Relaxed structures: Mn2RhAuSb2

In Mn2RhAuSb2, every Rh atom was replaced by Co, Ru or Pd. Each began in the structure of Mn2RhAuSb2, and the atoms and the lattice relaxed within its symmetry.

Mn2RhAuSb2 (P-4m2), spin-polarized, relaxed in LDA (VASP):
{"group": "P-4m2", "cell": {"a": 4.265, "c": 6.269}, "sites": [["Au", "1c", 0.5, 0.5, 0.5], ["Mn", "2g", 0, 0.5, 0.2403], ["Rh", "1a", 0, 0, 0], ["Sb", "2g", 0, 0.5, 0.768]]}

Mn2RhAuSb2 (P-4m2), spin-polarized, relaxed in r2SCAN (VASP):
{"group": "P-4m2", "cell": {"a": 4.37, "c": 6.382}, "sites": [["Au", "1c", 0.5, 0.5, 0.5], ["Mn", "2g", 0, 0.5, 0.2416], ["Rh", "1a", 0, 0, 0], ["Sb", "2g", 0, 0.5, 0.7694]]}

Mn2RhAuSb2 (P-4m2), spin-polarized, relaxed in mBEEF (VASP):
{"group": "P-4m2", "cell": {"a": 4.348, "c": 6.308}, "sites": [["Au", "1c", 0.5, 0.5, 0.5], ["Mn", "2g", 0, 0.5, 0.2443], ["Rh", "1a", 0, 0, 0], ["Sb", "2g", 0, 0.5, 0.7696]]}

Mn2CoAuSb2 (P-4m2), spin-polarized, relaxed in LDA (VASP):
{"group": "P-4m2", "cell": {"a": 4.109, "c": 6.297}, "sites": [["Au", "1c", 0.5, 0.5, 0.5], ["Co", "1a", 0, 0, 0], ["Mn", "2g", 0, 0.5, 0.2254], ["Sb", "2g", 0, 0.5, 0.7815]]}

Mn2CoAuSb2 (P-4m2), spin-polarized, relaxed in r2SCAN (VASP):
{"group": "P-4m2", "cell": {"a": 4.218, "c": 6.416}, "sites": [["Au", "1c", 0.5, 0.5, 0.5], ["Co", "1a", 0, 0, 0], ["Mn", "2g", 0, 0.5, 0.2296], ["Sb", "2g", 0, 0.5, 0.7828]]}

Mn2CoAuSb2 (P-4m2), spin-polarized, relaxed in mBEEF (VASP):
{"group": "P-4m2", "cell": {"a": 4.174, "c": 6.4}, "sites": [["Au", "1c", 0.5, 0.5, 0.5], ["Co", "1a", 0, 0, 0], ["Mn", "2g", 0, 0.5, 0.2293], ["Sb", "2g", 0, 0.5, 0.7822]]}

Mn2RuAuSb2 (P-4m2), spin-polarized, relaxed in LDA (VASP):
{"group": "P-4m2", "cell": {"a": 4.254, "c": 6.221}, "sites": [["Au", "1c", 0.5, 0.5, 0.5], ["Mn", "2g", 0, 0.5, 0.2373], ["Ru", "1a", 0, 0, 0], ["Sb", "2g", 0, 0.5, 0.7673]]}

Mn2RuAuSb2 (P-4m2), spin-polarized, relaxed in r2SCAN (VASP):
{"group": "P-4m2", "cell": {"a": 4.377, "c": 6.34}, "sites": [["Au", "1c", 0.5, 0.5, 0.5], ["Mn", "2g", 0, 0.5, 0.2435], ["Ru", "1a", 0, 0, 0], ["Sb", "2g", 0, 0.5, 0.7721]]}

Mn2RuAuSb2 (P-4m2), spin-polarized, relaxed in mBEEF (VASP):
{"group": "P-4m2", "cell": {"a": 4.344, "c": 6.293}, "sites": [["Au", "1c", 0.5, 0.5, 0.5], ["Mn", "2g", 0, 0.5, 0.2357], ["Ru", "1a", 0, 0, 0], ["Sb", "2g", 0, 0.5, 0.7693]]}

Mn2PdAuSb2 (P-4m2), spin-polarized, relaxed in LDA (VASP):
{"group": "P-4m2", "cell": {"a": 4.35, "c": 6.231}, "sites": [["Au", "1c", 0.5, 0.5, 0.5], ["Mn", "2g", 0, 0.5, 0.2439], ["Pd", "1a", 0, 0, 0], ["Sb", "2g", 0, 0.5, 0.7626]]}

Mn2PdAuSb2 (P-4m2), spin-polarized, relaxed in r2SCAN (VASP):
{"group": "P-4m2", "cell": {"a": 4.452, "c": 6.34}, "sites": [["Au", "1c", 0.5, 0.5, 0.5], ["Mn", "2g", 0, 0.5, 0.2442], ["Pd", "1a", 0, 0, 0], ["Sb", "2g", 0, 0.5, 0.7613]]}

Mn2PdAuSb2 (P-4m2), spin-polarized, relaxed in mBEEF (VASP):
{"group": "P-4m2", "cell": {"a": 4.416, "c": 6.276}, "sites": [["Au", "1c", 0.5, 0.5, 0.5], ["Mn", "2g", 0, 0.5, 0.2529], ["Pd", "1a", 0, 0, 0], ["Sb", "2g", 0, 0.5, 0.7629]]}
